Computed properties of Hf2TeSe (Pmc21)

Hf2TeSe was derived from ZrTe (Pnma) by replacing 50% of the Te by Se in an ordered pattern, then replacing Zr by Hf.

How was it computed?
We optimised the atoms and lattice with plane-wave r2SCAN in our DFT code, keeping the symmetry. For comparison we relaxed it with the hybrid HSE06 (our DFT code), PBEsol (our DFT code) and the machine-learned potential MACE-MPA-0.

Computing times, on virtual CPUs of a shared AMD EPYC server
Method | k-points | One run
r2SCAN (our DFT code) | 5×10×6 | 3.5 min on 1 CPU
r2SCAN (VASP) | 5×10×6 | not given
PBEsol (our DFT code) | 5×10×6 | 2 min on 1 CPU
MS-PBEl (VASP) | 5×10×6 | not given
LAK (VASP) | 5×10×6 | not given
HSE06 (our DFT code) | 5×10×6 | 2 min on 12 CPUs
MACE-MPA-0 | n/a | under 1 s on 1 CPU
One run is the wall time to compute the 8-atom cell from scratch, at fixed geometry with those k-points, plus any analysis of its bands, orbitals and charges, which differs between methods.

HSE06 tends to make a metal's bands too wide and its moments too large, so a GGA is often nearer to measurement. The density of states is a broadened average over interpolated bands, and can be 20% or more from the value at the Fermi level itself.

Where are the atoms?
Orthorhombic, Pmc21 (No. 26), with a = 3.603 Å, b = 6.753 Å, c = 7.265 Å
Hf 2a (0, 0.058, 0.511), 2b (1/2, 0.429, 0.499)
Te 2a (0, 0.323, 0.205)
Se 2b (1/2, 0.169, 0.786)

What does the calculation predict?
Property | r2SCAN | HSE06 | PBEsol | MACE-MPA-0
Formation energy (eV/atom) | −0.937 | −0.954 | −0.886 | −0.809
Volume per atom (Å³) | 22.10 | 21.92 | 21.33 | 22.02
Bulk modulus (GPa) | n/a | n/a | n/a | 92
Density of states within 0.4 eV of E_F (states/eV per atom) | 0.32 | 0.24 | 0.35 | n/a

It has no band gap in r2SCAN, and the states at the Fermi level are mainly Hf d. It has none in HSE06 either.

What is known of its stability?
At 0 K, MACE-MPA-0 finds no imaginary vibration in a supercell of 32 atoms.